Relaxed structures: FePt3

Biaxial strain was applied to FePt3 in the (001) plane. Positive strain is tensile. The atoms and the rest of the lattice relaxed, so that the only stress is the imposed one.

FePt3 (I4/mmm), spin-polarized, relaxed in LDA (our DFT code):
{"group": "I4/mmm", "cell": {"a": 3.825, "c": 7.649}, "sites": [["Fe", "2a", 0, 0, 0], ["Pt", "2b", 0, 0, 0.5], ["Pt", "4d", 0, 0.5, 0.25]]}

FePt3 (I4/mmm), spin-polarized, relaxed in r2SCAN+rVV10 (our DFT code):
{"group": "I4/mmm", "cell": {"a": 3.881, "c": 7.725}, "sites": [["Fe", "2a", 0, 0, 0], ["Pt", "2b", 0, 0, 0.5], ["Pt", "4d", 0, 0.5, 0.25]]}

FePt3 (I4/mmm), spin-polarized, relaxed in HSE12s (our DFT code) (doubtful):
{"group": "I4/mmm", "cell": {"a": 3.91, "c": 7.729}, "sites": [["Fe", "2a", 0, 0, 0], ["Pt", "2b", 0, 0, 0.5], ["Pt", "4d", 0, 0.5, 0.25]]}

FePt3 (I4/mmm), -1.5% biaxial strain in the (001) plane, spin-polarized, relaxed in PBEsol (VASP) (doubtful):
{"group": "I4/mmm", "cell": {"a": 3.798, "c": 7.843}, "sites": [["Fe", "2a", 0, 0, 0], ["Pt", "2b", 0, 0, 0.5], ["Pt", "4d", 0, 0.5, 0.25]]}

FePt3 (I4/mmm), -1.5% biaxial strain in the (001) plane, spin-polarized, relaxed in LDA (our DFT code):
{"group": "I4/mmm", "cell": {"a": 3.767, "c": 7.791}, "sites": [["Fe", "2a", 0, 0, 0], ["Pt", "2b", 0, 0, 0.5], ["Pt", "4d", 0, 0.5, 0.25]]}

FePt3 (I4/mmm), -1.5% biaxial strain in the (001) plane, spin-polarized, relaxed in r2SCAN+rVV10 (our DFT code):
{"group": "I4/mmm", "cell": {"a": 3.822, "c": 7.865}, "sites": [["Fe", "2a", 0, 0, 0], ["Pt", "2b", 0, 0, 0.5], ["Pt", "4d", 0, 0.5, 0.25]]}

FePt3 (I4/mmm), -1.5% biaxial strain in the (001) plane, spin-polarized, relaxed in HSE12s (our DFT code) (doubtful):
{"group": "I4/mmm", "cell": {"a": 3.851, "c": 7.874}, "sites": [["Fe", "2a", 0, 0, 0], ["Pt", "2b", 0, 0, 0.5], ["Pt", "4d", 0, 0.5, 0.25]]}

FePt3 (I4/mmm), -1.5% biaxial strain in the (001) plane, spin-polarized, relaxed in HSE06 (our DFT code):
{"group": "I4/mmm", "cell": {"a": 3.85, "c": 7.884}, "sites": [["Fe", "2a", 0, 0, 0], ["Pt", "2b", 0, 0, 0.5], ["Pt", "4d", 0, 0.5, 0.25]]}

FePt3 (I4/mmm), -0.75% biaxial strain in the (001) plane, spin-polarized, relaxed in PBEsol (VASP) (doubtful):
{"group": "I4/mmm", "cell": {"a": 3.827, "c": 7.773}, "sites": [["Fe", "2a", 0, 0, 0], ["Pt", "2b", 0, 0, 0.5], ["Pt", "4d", 0, 0.5, 0.25]]}

FePt3 (I4/mmm), -0.75% biaxial strain in the (001) plane, spin-polarized, relaxed in LDA (our DFT code):
{"group": "I4/mmm", "cell": {"a": 3.795, "c": 7.72}, "sites": [["Fe", "2a", 0, 0, 0], ["Pt", "2b", 0, 0, 0.5], ["Pt", "4d", 0, 0.5, 0.25]]}

FePt3 (I4/mmm), -0.75% biaxial strain in the (001) plane, spin-polarized, relaxed in r2SCAN+rVV10 (our DFT code):
{"group": "I4/mmm", "cell": {"a": 3.852, "c": 7.794}, "sites": [["Fe", "2a", 0, 0, 0], ["Pt", "2b", 0, 0, 0.5], ["Pt", "4d", 0, 0.5, 0.25]]}

FePt3 (I4/mmm), -0.75% biaxial strain in the (001) plane, spin-polarized, relaxed in HSE12s (our DFT code) (doubtful):
{"group": "I4/mmm", "cell": {"a": 3.88, "c": 7.8}, "sites": [["Fe", "2a", 0, 0, 0], ["Pt", "2b", 0, 0, 0.5], ["Pt", "4d", 0, 0.5, 0.25]]}

FePt3 (I4/mmm), -0.75% biaxial strain in the (001) plane, spin-polarized, relaxed in HSE06 (our DFT code) (doubtful):
{"group": "I4/mmm", "cell": {"a": 3.879, "c": 7.808}, "sites": [["Fe", "2a", 0, 0, 0], ["Pt", "2b", 0, 0, 0.5], ["Pt", "4d", 0, 0.5, 0.25]]}

FePt3 (I4/mmm), +0.75% biaxial strain in the (001) plane, spin-polarized, relaxed in PBEsol (VASP) (doubtful):
{"group": "I4/mmm", "cell": {"a": 3.885, "c": 7.631}, "sites": [["Fe", "2a", 0, 0, 0], ["Pt", "2b", 0, 0, 0.5], ["Pt", "4d", 0, 0.5, 0.25]]}

FePt3 (I4/mmm), +0.75% biaxial strain in the (001) plane, spin-polarized, relaxed in LDA (our DFT code):
{"group": "I4/mmm", "cell": {"a": 3.853, "c": 7.581}, "sites": [["Fe", "2a", 0, 0, 0], ["Pt", "2b", 0, 0, 0.5], ["Pt", "4d", 0, 0.5, 0.25]]}

FePt3 (I4/mmm), +0.75% biaxial strain in the (001) plane, spin-polarized, relaxed in r2SCAN+rVV10 (our DFT code):
{"group": "I4/mmm", "cell": {"a": 3.91, "c": 7.656}, "sites": [["Fe", "2a", 0, 0, 0], ["Pt", "2b", 0, 0, 0.5], ["Pt", "4d", 0, 0.5, 0.25]]}

FePt3 (I4/mmm), +0.75% biaxial strain in the (001) plane, spin-polarized, relaxed in HSE12s (our DFT code) (doubtful):
{"group": "I4/mmm", "cell": {"a": 3.939, "c": 7.663}, "sites": [["Fe", "2a", 0, 0, 0], ["Pt", "2b", 0, 0, 0.5], ["Pt", "4d", 0, 0.5, 0.25]]}

FePt3 (I4/mmm), +0.75% biaxial strain in the (001) plane, spin-polarized, relaxed in HSE06 (our DFT code) (doubtful):
{"group": "I4/mmm", "cell": {"a": 3.937, "c": 7.661}, "sites": [["Fe", "2a", 0, 0, 0], ["Pt", "2b", 0, 0, 0.5], ["Pt", "4d", 0, 0.5, 0.25]]}

FePt3 (I4/mmm), +1.5% biaxial strain in the (001) plane, spin-polarized, relaxed in PBEsol (VASP) (doubtful):
{"group": "I4/mmm", "cell": {"a": 3.914, "c": 7.561}, "sites": [["Fe", "2a", 0, 0, 0], ["Pt", "2b", 0, 0, 0.5], ["Pt", "4d", 0, 0.5, 0.25]]}

FePt3 (I4/mmm), +1.5% biaxial strain in the (001) plane, spin-polarized, relaxed in LDA (our DFT code):
{"group": "I4/mmm", "cell": {"a": 3.881, "c": 7.512}, "sites": [["Fe", "2a", 0, 0, 0], ["Pt", "2b", 0, 0, 0.5], ["Pt", "4d", 0, 0.5, 0.25]]}

FePt3 (I4/mmm), +1.5% biaxial strain in the (001) plane, spin-polarized, relaxed in r2SCAN+rVV10 (our DFT code):
{"group": "I4/mmm", "cell": {"a": 3.939, "c": 7.586}, "sites": [["Fe", "2a", 0, 0, 0], ["Pt", "2b", 0, 0, 0.5], ["Pt", "4d", 0, 0.5, 0.25]]}

FePt3 (I4/mmm), +1.5% biaxial strain in the (001) plane, spin-polarized, relaxed in HSE12s (our DFT code) (doubtful):
{"group": "I4/mmm", "cell": {"a": 3.968, "c": 7.596}, "sites": [["Fe", "2a", 0, 0, 0], ["Pt", "2b", 0, 0, 0.5], ["Pt", "4d", 0, 0.5, 0.25]]}

FePt3 (I4/mmm), +1.5% biaxial strain in the (001) plane, spin-polarized, relaxed in HSE06 (our DFT code) (doubtful):
{"group": "I4/mmm", "cell": {"a": 3.967, "c": 7.593}, "sites": [["Fe", "2a", 0, 0, 0], ["Pt", "2b", 0, 0, 0.5], ["Pt", "4d", 0, 0.5, 0.25]]}

FePt3 (I4/mmm), +1.5% biaxial strain in the (001) plane, other dimensions held, spin-polarized, relaxed in PBEsol (VASP) (doubtful):
{"group": "I4/mmm", "cell": {"a": 3.914, "c": 7.702}, "sites": [["Fe", "2a", 0, 0, 0], ["Pt", "2b", 0, 0, 0.5], ["Pt", "4d", 0, 0.5, 0.25]]}

FePt3 (I4/mmm), +1.5% biaxial strain in the (001) plane, other dimensions held, spin-polarized, relaxed in LDA (our DFT code):
{"group": "I4/mmm", "cell": {"a": 3.881, "c": 7.651}, "sites": [["Fe", "2a", 0, 0, 0], ["Pt", "2b", 0, 0, 0.5], ["Pt", "4d", 0, 0.5, 0.25]]}

FePt3 (I4/mmm), +1.5% biaxial strain in the (001) plane, other dimensions held, spin-polarized, relaxed in r2SCAN+rVV10 (our DFT code):
{"group": "I4/mmm", "cell": {"a": 3.939, "c": 7.725}, "sites": [["Fe", "2a", 0, 0, 0], ["Pt", "2b", 0, 0, 0.5], ["Pt", "4d", 0, 0.5, 0.25]]}

FePt3 (I4/mmm), +1.5% biaxial strain in the (001) plane, other dimensions held, spin-polarized, relaxed in HSE12s (our DFT code) (doubtful):
{"group": "I4/mmm", "cell": {"a": 3.968, "c": 7.731}, "sites": [["Fe", "2a", 0, 0, 0], ["Pt", "2b", 0, 0, 0.5], ["Pt", "4d", 0, 0.5, 0.25]]}

FePt3 (I4/mmm), +1.5% biaxial strain in the (001) plane, other dimensions held, spin-polarized, relaxed in HSE06 (our DFT code):
{"group": "I4/mmm", "cell": {"a": 3.967, "c": 7.73}, "sites": [["Fe", "2a", 0, 0, 0], ["Pt", "2b", 0, 0, 0.5], ["Pt", "4d", 0, 0.5, 0.25]]}
